Relaxed structures: Tl2Ga2Se3Te

In Tl2Ga2Se3Te, every Tl atom was replaced by Ag or Au. Each began in the structure of Tl2Ga2Se3Te, and the atoms and the lattice relaxed within its symmetry.

Tl2Ga2Se3Te (R3m), relaxed in LDA+SOC (our DFT code):
{"group": "R3m", "cell": {"a": 3.971, "c": 47.819}, "sites": [["Ga", "3a", 0, 0, 0.9439], ["Ga", "3a", 0, 0, 0.9943], ["Se", "3a", 0, 0, 0.0829], ["Se", "3a", 0, 0, 0.1975], ["Se", "3a", 0, 0, 0.5889], ["Te", "3a", 0, 0, 0.6877], ["Tl", "3a", 0, 0, 0.4446], ["Tl", "3a", 0, 0, 0.5026]]}

Ag2Ga2Se3Te (R3m), unstable to distortion according to a learned potential, relaxed in rVV10 (VASP):
{"group": "R3m", "cell": {"a": 4.122, "c": 45.564}, "sites": [["Ag", "3a", 0, 0, 0.4959], ["Ag", "3a", 0, 0, 0.5581], ["Ga", "3a", 0, 0, 0.0029], ["Ga", "3a", 0, 0, 0.058], ["Se", "3a", 0, 0, 0.4142], ["Se", "3a", 0, 0, 0.8105], ["Se", "3a", 0, 0, 0.9102], ["Te", "3a", 0, 0, 0.3078]]}

Au2Ga2Se3Te (R3m), unstable to distortion according to a learned potential, relaxed in rVV10 (VASP):
{"group": "R3m", "cell": {"a": 4.137, "c": 45.564}, "sites": [["Au", "3a", 0, 0, 0.4957], ["Au", "3a", 0, 0, 0.5588], ["Ga", "3a", 0, 0, 0.0028], ["Ga", "3a", 0, 0, 0.0577], ["Se", "3a", 0, 0, 0.4139], ["Se", "3a", 0, 0, 0.812], ["Se", "3a", 0, 0, 0.909], ["Te", "3a", 0, 0, 0.3078]]}

Au2Ga2Se3Te (R3m), unstable to distortion according to a learned potential, relaxed in LDA+SOC (our DFT code):
{"group": "R3m", "cell": {"a": 3.993, "c": 43.817}, "sites": [["Au", "3a", 0, 0, 0.4961], ["Au", "3a", 0, 0, 0.5588], ["Ga", "3a", 0, 0, 0.0024], ["Ga", "3a", 0, 0, 0.0576], ["Se", "3a", 0, 0, 0.4142], ["Se", "3a", 0, 0, 0.8127], ["Se", "3a", 0, 0, 0.9091], ["Te", "3a", 0, 0, 0.3068]]}

Au2Ga2Se3Te (R3m), held on the lattice of Tl2Ga2Se3Te, relaxed in r2SCAN+D3(BJ) (our DFT code):
{"group": "R3m", "cell": {"a": 4.02, "c": 49.834}, "sites": [["Au", "3a", 0, 0, 0.502], ["Au", "3a", 0, 0, 0.5596], ["Ga", "3a", 0, 0, 0.0018], ["Ga", "3a", 0, 0, 0.051], ["Se", "3a", 0, 0, 0.4054], ["Se", "3a", 0, 0, 0.8199], ["Se", "3a", 0, 0, 0.9085], ["Te", "3a", 0, 0, 0.3095]]}

Au2Ga2Se3Te (R3m), held on the lattice of Tl2Ga2Se3Te, relaxed in rVV10 (VASP):
{"group": "R3m", "cell": {"a": 4.137, "c": 49.419}, "sites": [["Au", "3a", 0, 0, 0.4418], ["Au", "3a", 0, 0, 0.5013], ["Ga", "3a", 0, 0, 0.9457], ["Ga", "3a", 0, 0, 0.9968], ["Se", "3a", 0, 0, 0.0922], ["Se", "3a", 0, 0, 0.1841], ["Se", "3a", 0, 0, 0.5906], ["Te", "3a", 0, 0, 0.6899]]}
